Relaxed structures: In2GaAlN4

In In2GaAlN4, one Ga atom in 4 was replaced by Si, Ge or Hg. All runs used one cell of 32 atoms, in which the atoms and the lattice relaxed.

Si substituting for Ga in In2GaAlN4 (I-4), 1 in 4, relaxed in r2SCAN (VASP):
{"group": "I-4", "cell": {"a": 6.711, "c": 18.392}, "sites": [["Al", "8g", 0.2449, 0.7491, 0.8736], ["Ga", "2a", 0, 0, 0], ["Ga", "2b", 0, 0, 0.5], ["Ga", "2c", 0, 0.5, 0.25], ["In", "4e", 0, 0, 0.2497], ["In", "4f", 0, 0.5, 0.0031], ["In", "8g", 0.2479, 0.2511, 0.8743], ["N", "8g", 0.0239, 0.7659, 0.9366], ["N", "8g", 0.0246, 0.2675, 0.1865], ["N", "8g", 0.0257, 0.2889, 0.692], ["N", "8g", 0.0261, 0.7738, 0.433], ["Si", "2d", 0, 0.5, 0.75]]}

Si substituting for Ga in In2GaAlN4 (I-4), 1 in 4, relaxed in PBEsol (Quantum ESPRESSO):
{"group": "I-4", "cell": {"a": 6.685, "c": 18.41}, "sites": [["Al", "8g", 0.2453, 0.7492, 0.8738], ["Ga", "2a", 0, 0, 0], ["Ga", "2b", 0, 0, 0.5], ["Ga", "2c", 0, 0.5, 0.25], ["In", "4e", 0, 0, 0.2496], ["In", "4f", 0, 0.5, 0.003], ["In", "8g", 0.2478, 0.2511, 0.8743], ["N", "8g", 0.0227, 0.7653, 0.9368], ["N", "8g", 0.0232, 0.2671, 0.1866], ["N", "8g", 0.0244, 0.2876, 0.692], ["N", "8g", 0.0245, 0.773, 0.4333], ["Si", "2d", 0, 0.5, 0.75]]}

Ge substituting for Ga in In2GaAlN4 (I-4), 1 in 4, relaxed in r2SCAN (VASP):
{"group": "I-4", "cell": {"a": 6.732, "c": 18.516}, "sites": [["Al", "8g", 0.2476, 0.7511, 0.875], ["Ga", "2a", 0, 0, 0], ["Ga", "2b", 0, 0, 0.5], ["Ga", "2c", 0, 0.5, 0.25], ["Ge", "2d", 0, 0.5, 0.75], ["In", "4e", 0, 0, 0.249], ["In", "4f", 0, 0.5, 0.0011], ["In", "8g", 0.2481, 0.7497, 0.1245], ["N", "8g", 0.0239, 0.7675, 0.9362], ["N", "8g", 0.0243, 0.2766, 0.6884], ["N", "8g", 0.0252, 0.2683, 0.1863], ["N", "8g", 0.0259, 0.7711, 0.4347]]}

Ge substituting for Ga in In2GaAlN4 (I-4), 1 in 4, relaxed in PBEsol (Quantum ESPRESSO):
{"group": "I-4", "cell": {"a": 6.708, "c": 18.516}, "sites": [["Al", "8g", 0.2478, 0.7512, 0.875], ["Ga", "2a", 0, 0, 0], ["Ga", "2b", 0, 0, 0.5], ["Ga", "2c", 0, 0.5, 0.25], ["Ge", "2d", 0, 0.5, 0.75], ["In", "4e", 0, 0, 0.2489], ["In", "4f", 0, 0.5, 0.0011], ["In", "8g", 0.2482, 0.7499, 0.1245], ["N", "8g", 0.0226, 0.7669, 0.9364], ["N", "8g", 0.0231, 0.2755, 0.6884], ["N", "8g", 0.0237, 0.2679, 0.1864], ["N", "8g", 0.0244, 0.7705, 0.4349]]}

Hg substituting for Ga in In2GaAlN4 (I-4), 1 in 4, relaxed in r2SCAN (VASP):
{"group": "I-4", "cell": {"a": 6.727, "c": 18.941}, "sites": [["Al", "8g", 0.245, 0.7453, 0.3779], ["Ga", "2a", 0, 0, 0], ["Ga", "2b", 0, 0, 0.5], ["Ga", "2c", 0, 0.5, 0.25], ["Hg", "2d", 0, 0.5, 0.75], ["In", "4e", 0, 0, 0.249], ["In", "4f", 0, 0.5, 0.505], ["In", "8g", 0.2428, 0.7447, 0.1222], ["N", "8g", 0.0214, 0.2395, 0.6761], ["N", "8g", 0.0238, 0.7725, 0.9351], ["N", "8g", 0.0244, 0.761, 0.4402], ["N", "8g", 0.0256, 0.2691, 0.1861]]}

Hg substituting for Ga in In2GaAlN4 (I-4), 1 in 4, relaxed in PBEsol (Quantum ESPRESSO):
{"group": "I-4", "cell": {"a": 6.702, "c": 18.921}, "sites": [["Al", "8g", 0.2454, 0.7454, 0.3777], ["Ga", "2a", 0, 0, 0], ["Ga", "2b", 0, 0, 0.5], ["Ga", "2c", 0, 0.5, 0.25], ["Hg", "2d", 0, 0.5, 0.75], ["In", "4e", 0, 0, 0.249], ["In", "4f", 0, 0.5, 0.5048], ["In", "8g", 0.2429, 0.7447, 0.1224], ["N", "8g", 0.0201, 0.2404, 0.6768], ["N", "8g", 0.0222, 0.7719, 0.9353], ["N", "8g", 0.0234, 0.7608, 0.4402], ["N", "8g", 0.0242, 0.2686, 0.1863]]}
